Relaxed structures: BeSiCO

In BeSiCO, one C atom in 8 was replaced by N or P. All runs used one cell of 32 atoms, in which the atoms and the lattice relaxed.

N substituting for C in BeSiCO (Pmm2), 1 in 8, relaxed in PBEsol (Quantum ESPRESSO):
{"group": "Fmm2", "cell": {"a": 11.922, "b": 11.979, "c": 7.935}, "sites": [["Be", "8d", 0.123, 0, 0.8817], ["Be", "8d", 0.1259, 0, 0.3831], ["Be", "16e", 0.1251, 0.2469, 0.8839], ["C", "4a", 0, 0, 0.4953], ["C", "8b", 0.25, 0.25, 0.4974], ["C", "8c", 0, 0.2469, 0.9958], ["C", "8d", 0.2475, 0, 0.9957], ["N", "4a", 0, 0, 0.003], ["O", "16e", 0.1228, 0.123, 0.7497], ["O", "16e", 0.1229, 0.1219, 0.246], ["Si", "8c", 0, 0.1252, 0.1197], ["Si", "8c", 0, 0.126, 0.6117], ["Si", "16e", 0.2495, 0.1245, 0.615]]}

P substituting for C in BeSiCO (Pmm2), 1 in 8, relaxed in PBEsol (Quantum ESPRESSO):
{"group": "Fmm2", "cell": {"a": 12.166, "b": 12.251, "c": 8.001}, "sites": [["Be", "8d", 0.1243, 0, 0.3874], ["Be", "8d", 0.1444, 0, 0.8589], ["Be", "16e", 0.1265, 0.2492, 0.3868], ["C", "4a", 0, 0, 0.4961], ["C", "8b", 0.25, 0.25, 0.4974], ["C", "8c", 0, 0.2456, 0.4972], ["C", "8d", 0.2475, 0, 0.4995], ["O", "16e", 0.1268, 0.1293, 0.2513], ["O", "16e", 0.1286, 0.1242, 0.7441], ["P", "4a", 0, 0, 0.9856], ["Si", "8c", 0, 0.1221, 0.6152], ["Si", "8c", 0, 0.1421, 0.1378], ["Si", "16e", 0.2498, 0.1261, 0.1123]]}
